Relaxed structures: In3Al2PSb4

Biaxial strain was applied to In3Al2PSb4 in the (0001) plane. Positive strain is tensile. Indices refer to the conventional cell of the ordered crystal (R3m). The atoms and the rest of the lattice relaxed, so that the only stress is the imposed one.

In3Al2PSb4 (R3m), relaxed in GAM (VASP):
{"group": "R3m", "cell": {"a": 4.529, "c": 55.445}, "sites": [["Al", "3a", 0, 0, 0.4041], ["Al", "3a", 0, 0, 0.6007], ["In", "3a", 0, 0, 0.0027], ["In", "3a", 0, 0, 0.1993], ["In", "3a", 0, 0, 0.7939], ["P", "3a", 0, 0, 0.4467], ["Sb", "3a", 0, 0, 0.0549], ["Sb", "3a", 0, 0, 0.2518], ["Sb", "3a", 0, 0, 0.6495], ["Sb", "3a", 0, 0, 0.8463]]}

In3Al2PSb4 (R3m), relaxed in r2SCAN+SOC (our DFT code):
{"group": "R3m", "cell": {"a": 4.437, "c": 54.268}, "sites": [["Al", "3a", 0, 0, 0.4038], ["Al", "3a", 0, 0, 0.6005], ["In", "3a", 0, 0, 0.0027], ["In", "3a", 0, 0, 0.1994], ["In", "3a", 0, 0, 0.7942], ["P", "3a", 0, 0, 0.4474], ["Sb", "3a", 0, 0, 0.0546], ["Sb", "3a", 0, 0, 0.2515], ["Sb", "3a", 0, 0, 0.6495], ["Sb", "3a", 0, 0, 0.8464]]}

In3Al2PSb4 (R3m), relaxed in optB88-vdW (SIESTA):
{"group": "R3m", "cell": {"a": 4.502, "c": 55.034}, "sites": [["Al", "3a", 0, 0, 0.3995], ["Al", "3a", 0, 0, 0.5964], ["In", "3a", 0, 0, 0.2057], ["In", "3a", 0, 0, 0.8006], ["In", "3a", 0, 0, 0.9973], ["P", "3a", 0, 0, 0.5528], ["Sb", "3a", 0, 0, 0.1535], ["Sb", "3a", 0, 0, 0.3504], ["Sb", "3a", 0, 0, 0.7484], ["Sb", "3a", 0, 0, 0.9454]]}

In3Al2PSb4 (R3m), +1% biaxial strain in the (0001) plane, relaxed in r2SCAN (our DFT code):
{"group": "R3m", "cell": {"a": 4.483, "c": 53.967}, "sites": [["Al", "3a", 0, 0, 0.3996], ["Al", "3a", 0, 0, 0.5964], ["In", "3a", 0, 0, 0.2058], ["In", "3a", 0, 0, 0.8008], ["In", "3a", 0, 0, 0.9976], ["P", "3a", 0, 0, 0.5526], ["Sb", "3a", 0, 0, 0.1533], ["Sb", "3a", 0, 0, 0.3503], ["Sb", "3a", 0, 0, 0.7483], ["Sb", "3a", 0, 0, 0.9452]]}

In3Al2PSb4 (R3m), +1% biaxial strain in the (0001) plane, relaxed in PBEsol (our DFT code):
{"group": "R3m", "cell": {"a": 4.463, "c": 53.662}, "sites": [["Al", "3a", 0, 0, 0.4036], ["Al", "3a", 0, 0, 0.6003], ["In", "3a", 0, 0, 0.0025], ["In", "3a", 0, 0, 0.1991], ["In", "3a", 0, 0, 0.794], ["P", "3a", 0, 0, 0.4477], ["Sb", "3a", 0, 0, 0.0548], ["Sb", "3a", 0, 0, 0.2516], ["Sb", "3a", 0, 0, 0.6498], ["Sb", "3a", 0, 0, 0.8466]]}

In3Al2PSb4 (R3m), +1% biaxial strain in the (0001) plane, relaxed in GAM (VASP):
{"group": "R3m", "cell": {"a": 4.574, "c": 55.216}, "sites": [["Al", "3a", 0, 0, 0.3993], ["Al", "3a", 0, 0, 0.596], ["In", "3a", 0, 0, 0.2062], ["In", "3a", 0, 0, 0.8008], ["In", "3a", 0, 0, 0.9975], ["P", "3a", 0, 0, 0.5533], ["Sb", "3a", 0, 0, 0.1535], ["Sb", "3a", 0, 0, 0.3503], ["Sb", "3a", 0, 0, 0.748], ["Sb", "3a", 0, 0, 0.9451]]}

In3Al2PSb4 (R3m), +1% biaxial strain in the (0001) plane, relaxed in r2SCAN+SOC (our DFT code):
{"group": "R3m", "cell": {"a": 4.481, "c": 53.971}, "sites": [["Al", "3a", 0, 0, 0.3997], ["Al", "3a", 0, 0, 0.5963], ["In", "3a", 0, 0, 0.2059], ["In", "3a", 0, 0, 0.8008], ["In", "3a", 0, 0, 0.9976], ["P", "3a", 0, 0, 0.5525], ["Sb", "3a", 0, 0, 0.1534], ["Sb", "3a", 0, 0, 0.3503], ["Sb", "3a", 0, 0, 0.7483], ["Sb", "3a", 0, 0, 0.9452]]}

In3Al2PSb4 (R3m), +1% biaxial strain in the (0001) plane, relaxed in optB88-vdW (SIESTA):
{"group": "R3m", "cell": {"a": 4.547, "c": 54.732}, "sites": [["Al", "3a", 0, 0, 0.3997], ["Al", "3a", 0, 0, 0.5966], ["In", "3a", 0, 0, 0.2058], ["In", "3a", 0, 0, 0.8008], ["In", "3a", 0, 0, 0.9975], ["P", "3a", 0, 0, 0.5527], ["Sb", "3a", 0, 0, 0.1533], ["Sb", "3a", 0, 0, 0.3503], ["Sb", "3a", 0, 0, 0.7482], ["Sb", "3a", 0, 0, 0.9452]]}

In3Al2PSb4 (R3m), +2% biaxial strain in the (0001) plane, relaxed in r2SCAN (our DFT code):
{"group": "R3m", "cell": {"a": 4.527, "c": 53.685}, "sites": [["Al", "3a", 0, 0, 0.3998], ["Al", "3a", 0, 0, 0.5965], ["In", "3a", 0, 0, 0.2059], ["In", "3a", 0, 0, 0.801], ["In", "3a", 0, 0, 0.9978], ["P", "3a", 0, 0, 0.5525], ["Sb", "3a", 0, 0, 0.1531], ["Sb", "3a", 0, 0, 0.3501], ["Sb", "3a", 0, 0, 0.7482], ["Sb", "3a", 0, 0, 0.9451]]}

In3Al2PSb4 (R3m), +2% biaxial strain in the (0001) plane, relaxed in PBEsol (our DFT code):
{"group": "R3m", "cell": {"a": 4.508, "c": 53.355}, "sites": [["Al", "3a", 0, 0, 0.3999], ["Al", "3a", 0, 0, 0.5965], ["In", "3a", 0, 0, 0.2061], ["In", "3a", 0, 0, 0.8011], ["In", "3a", 0, 0, 0.9977], ["P", "3a", 0, 0, 0.5522], ["Sb", "3a", 0, 0, 0.1532], ["Sb", "3a", 0, 0, 0.35], ["Sb", "3a", 0, 0, 0.7482], ["Sb", "3a", 0, 0, 0.945]]}

In3Al2PSb4 (R3m), +2% biaxial strain in the (0001) plane, relaxed in GAM (VASP):
{"group": "R3m", "cell": {"a": 4.619, "c": 54.989}, "sites": [["Al", "3a", 0, 0, 0.3994], ["Al", "3a", 0, 0, 0.5961], ["In", "3a", 0, 0, 0.2063], ["In", "3a", 0, 0, 0.801], ["In", "3a", 0, 0, 0.9977], ["P", "3a", 0, 0, 0.5532], ["Sb", "3a", 0, 0, 0.1533], ["Sb", "3a", 0, 0, 0.3502], ["Sb", "3a", 0, 0, 0.7479], ["Sb", "3a", 0, 0, 0.945]]}

In3Al2PSb4 (R3m), +2% biaxial strain in the (0001) plane, relaxed in r2SCAN+SOC (our DFT code):
{"group": "R3m", "cell": {"a": 4.526, "c": 53.682}, "sites": [["Al", "3a", 0, 0, 0.4035], ["Al", "3a", 0, 0, 0.6002], ["In", "3a", 0, 0, 0.0022], ["In", "3a", 0, 0, 0.199], ["In", "3a", 0, 0, 0.794], ["P", "3a", 0, 0, 0.4476], ["Sb", "3a", 0, 0, 0.0549], ["Sb", "3a", 0, 0, 0.2518], ["Sb", "3a", 0, 0, 0.6499], ["Sb", "3a", 0, 0, 0.8469]]}

In3Al2PSb4 (R3m), +2% biaxial strain in the (0001) plane, relaxed in optB88-vdW (SIESTA):
{"group": "R3m", "cell": {"a": 4.592, "c": 54.443}, "sites": [["Al", "3a", 0, 0, 0.3998], ["Al", "3a", 0, 0, 0.5967], ["In", "3a", 0, 0, 0.2059], ["In", "3a", 0, 0, 0.801], ["In", "3a", 0, 0, 0.9977], ["P", "3a", 0, 0, 0.5525], ["Sb", "3a", 0, 0, 0.1531], ["Sb", "3a", 0, 0, 0.3501], ["Sb", "3a", 0, 0, 0.7481], ["Sb", "3a", 0, 0, 0.9451]]}

In3Al2PSb4 (R3m), +3% biaxial strain in the (0001) plane, relaxed in r2SCAN (our DFT code):
{"group": "R3m", "cell": {"a": 4.572, "c": 53.413}, "sites": [["Al", "3a", 0, 0, 0.3999], ["Al", "3a", 0, 0, 0.5966], ["In", "3a", 0, 0, 0.206], ["In", "3a", 0, 0, 0.8012], ["In", "3a", 0, 0, 0.998], ["P", "3a", 0, 0, 0.5523], ["Sb", "3a", 0, 0, 0.1529], ["Sb", "3a", 0, 0, 0.3499], ["Sb", "3a", 0, 0, 0.748], ["Sb", "3a", 0, 0, 0.945]]}

In3Al2PSb4 (R3m), +3% biaxial strain in the (0001) plane, relaxed in PBEsol (our DFT code):
{"group": "R3m", "cell": {"a": 4.552, "c": 53.048}, "sites": [["Al", "3a", 0, 0, 0.4], ["Al", "3a", 0, 0, 0.5966], ["In", "3a", 0, 0, 0.2062], ["In", "3a", 0, 0, 0.8013], ["In", "3a", 0, 0, 0.998], ["P", "3a", 0, 0, 0.5521], ["Sb", "3a", 0, 0, 0.153], ["Sb", "3a", 0, 0, 0.3498], ["Sb", "3a", 0, 0, 0.748], ["Sb", "3a", 0, 0, 0.9449]]}

In3Al2PSb4 (R3m), +3% biaxial strain in the (0001) plane, relaxed in GAM (VASP):
{"group": "R3m", "cell": {"a": 4.665, "c": 54.763}, "sites": [["Al", "3a", 0, 0, 0.4038], ["Al", "3a", 0, 0, 0.6005], ["In", "3a", 0, 0, 0.0021], ["In", "3a", 0, 0, 0.1989], ["In", "3a", 0, 0, 0.7937], ["P", "3a", 0, 0, 0.4468], ["Sb", "3a", 0, 0, 0.0551], ["Sb", "3a", 0, 0, 0.2522], ["Sb", "3a", 0, 0, 0.6499], ["Sb", "3a", 0, 0, 0.8469]]}

In3Al2PSb4 (R3m), +3% biaxial strain in the (0001) plane, relaxed in r2SCAN+SOC (our DFT code):
{"group": "R3m", "cell": {"a": 4.57, "c": 53.407}, "sites": [["Al", "3a", 0, 0, 0.3999], ["Al", "3a", 0, 0, 0.5966], ["In", "3a", 0, 0, 0.2061], ["In", "3a", 0, 0, 0.8012], ["In", "3a", 0, 0, 0.998], ["P", "3a", 0, 0, 0.5523], ["Sb", "3a", 0, 0, 0.1529], ["Sb", "3a", 0, 0, 0.3499], ["Sb", "3a", 0, 0, 0.7481], ["Sb", "3a", 0, 0, 0.945]]}

In3Al2PSb4 (R3m), +3% biaxial strain in the (0001) plane, relaxed in optB88-vdW (SIESTA):
{"group": "R3m", "cell": {"a": 4.637, "c": 54.147}, "sites": [["Al", "3a", 0, 0, 0.4032], ["Al", "3a", 0, 0, 0.6001], ["In", "3a", 0, 0, 0.002], ["In", "3a", 0, 0, 0.1988], ["In", "3a", 0, 0, 0.794], ["P", "3a", 0, 0, 0.4476], ["Sb", "3a", 0, 0, 0.055], ["Sb", "3a", 0, 0, 0.252], ["Sb", "3a", 0, 0, 0.6501], ["Sb", "3a", 0, 0, 0.8471]]}

In3Al2PSb4 (R3m), +3% biaxial strain in the (0001) plane, other dimensions held, relaxed in r2SCAN (our DFT code):
{"group": "R3m", "cell": {"a": 4.572, "c": 54.259}, "sites": [["Al", "3a", 0, 0, 0.3997], ["Al", "3a", 0, 0, 0.5965], ["In", "3a", 0, 0, 0.2058], ["In", "3a", 0, 0, 0.801], ["In", "3a", 0, 0, 0.9979], ["P", "3a", 0, 0, 0.5526], ["Sb", "3a", 0, 0, 0.1531], ["Sb", "3a", 0, 0, 0.3501], ["Sb", "3a", 0, 0, 0.7482], ["Sb", "3a", 0, 0, 0.9452]]}

In3Al2PSb4 (R3m), +3% biaxial strain in the (0001) plane, other dimensions held, relaxed in PBEsol (our DFT code):
{"group": "R3m", "cell": {"a": 4.552, "c": 53.977}, "sites": [["Al", "3a", 0, 0, 0.3997], ["Al", "3a", 0, 0, 0.5964], ["In", "3a", 0, 0, 0.206], ["In", "3a", 0, 0, 0.8011], ["In", "3a", 0, 0, 0.9978], ["P", "3a", 0, 0, 0.5524], ["Sb", "3a", 0, 0, 0.1531], ["Sb", "3a", 0, 0, 0.35], ["Sb", "3a", 0, 0, 0.7482], ["Sb", "3a", 0, 0, 0.9451]]}

In3Al2PSb4 (R3m), +3% biaxial strain in the (0001) plane, other dimensions held, relaxed in GAM (VASP):
{"group": "R3m", "cell": {"a": 4.665, "c": 55.444}, "sites": [["Al", "3a", 0, 0, 0.404], ["Al", "3a", 0, 0, 0.6006], ["In", "3a", 0, 0, 0.0023], ["In", "3a", 0, 0, 0.199], ["In", "3a", 0, 0, 0.7938], ["P", "3a", 0, 0, 0.4467], ["Sb", "3a", 0, 0, 0.0551], ["Sb", "3a", 0, 0, 0.2521], ["Sb", "3a", 0, 0, 0.6498], ["Sb", "3a", 0, 0, 0.8468]]}

In3Al2PSb4 (R3m), +3% biaxial strain in the (0001) plane, other dimensions held, relaxed in r2SCAN+SOC (our DFT code):
{"group": "R3m", "cell": {"a": 4.57, "c": 54.268}, "sites": [["Al", "3a", 0, 0, 0.3997], ["Al", "3a", 0, 0, 0.5964], ["In", "3a", 0, 0, 0.2059], ["In", "3a", 0, 0, 0.8011], ["In", "3a", 0, 0, 0.9978], ["P", "3a", 0, 0, 0.5526], ["Sb", "3a", 0, 0, 0.1531], ["Sb", "3a", 0, 0, 0.3501], ["Sb", "3a", 0, 0, 0.7482], ["Sb", "3a", 0, 0, 0.9452]]}

In3Al2PSb4 (R3m), +3% biaxial strain in the (0001) plane, other dimensions held, relaxed in optB88-vdW (SIESTA):
{"group": "R3m", "cell": {"a": 4.637, "c": 55.037}, "sites": [["Al", "3a", 0, 0, 0.4034], ["Al", "3a", 0, 0, 0.6003], ["In", "3a", 0, 0, 0.0022], ["In", "3a", 0, 0, 0.199], ["In", "3a", 0, 0, 0.7941], ["P", "3a", 0, 0, 0.4473], ["Sb", "3a", 0, 0, 0.0548], ["Sb", "3a", 0, 0, 0.2519], ["Sb", "3a", 0, 0, 0.6499], ["Sb", "3a", 0, 0, 0.847]]}
